Crystal record: SrNbPSe2 (P4/mmm)

This crystal was derived from SrNbNO2 (P4/mmm) by replacing N by P, then replacing O by Se.

r2SCAN: meta-GGA DFT (VASP), gave the structure
HSE06: hybrid DFT (VASP), at the r2SCAN geometry
PBEsol: plane-wave DFT (Quantum ESPRESSO), relaxed for itself
SevenNet-l3i5: machine-learned potential, relaxed for itself

Computing times, on virtual CPUs of a shared Intel Xeon server
Method | k-points | One run
r2SCAN (VASP) | 8×8×6 | not given
r2SCAN (GPAW) | 8×8×6 | 1.7 min on 8 CPUs
PBEsol (Quantum ESPRESSO) | 8×8×6 | not given
LAK (VASP) | 8×8×6 | not given
MS-PBEl (VASP) | 8×8×6 | not given
HSE06 (VASP) | 6×6×6 | not given
SevenNet-l3i5 | n/a | under 1 s on 1 CPU
One run is the wall time to compute the 5-atom cell from scratch, at fixed geometry with those k-points, plus any analysis of its bands, orbitals and charges, which differs between methods. HSE06 (VASP) takes its exact exchange from every second k-point along each axis.

The cell's proportions changed by 30% as it relaxed. A machine-learned potential finds that this structure, once disturbed, distorts and gains at least 130 meV per atom. The formation energy's elemental references include orthorhombic P. HSE06 tends to make a metal's bands too wide and its moments too large, so a GGA is often nearer to measurement. The density of states is a broadened average over interpolated bands, and can be 20% or more from the value at the Fermi level itself.

Tetragonal, P4/mmm (No. 123), with a = 5.118 Å, c = 4.816 Å
P 1c (1/2, 1/2, 0)
Se 2e (0, 1/2, 1/2)
Sr 1a (0, 0, 0)
Nb 1d (1/2, 1/2, 1/2)

Formation energy (eV/atom): r2SCAN gives −1.014, PBEsol gives −0.857, SevenNet-l3i5 gives −0.919
Volume per atom (Å³): r2SCAN gives 25.23, PBEsol gives 24.45, SevenNet-l3i5 gives 25.84
Bulk modulus (GPa): SevenNet-l3i5 gives 70
Density of states at E_F (states/eV per atom): r2SCAN gives 0.36, HSE06 gives 0.24, PBEsol gives 0.38

It has no band gap in r2SCAN, and the states at the Fermi level are mainly Se p, Nb d and P p. It has none in HSE06 either. With 10×10×8 k-points in place of 8×8×6, r2SCAN gives a density of states at E_F of 0.39 states/eV per atom.

At 0 K, SevenNet-l3i5 finds it unstable, with imaginary vibration at the zone centre (down to 79i cm⁻¹).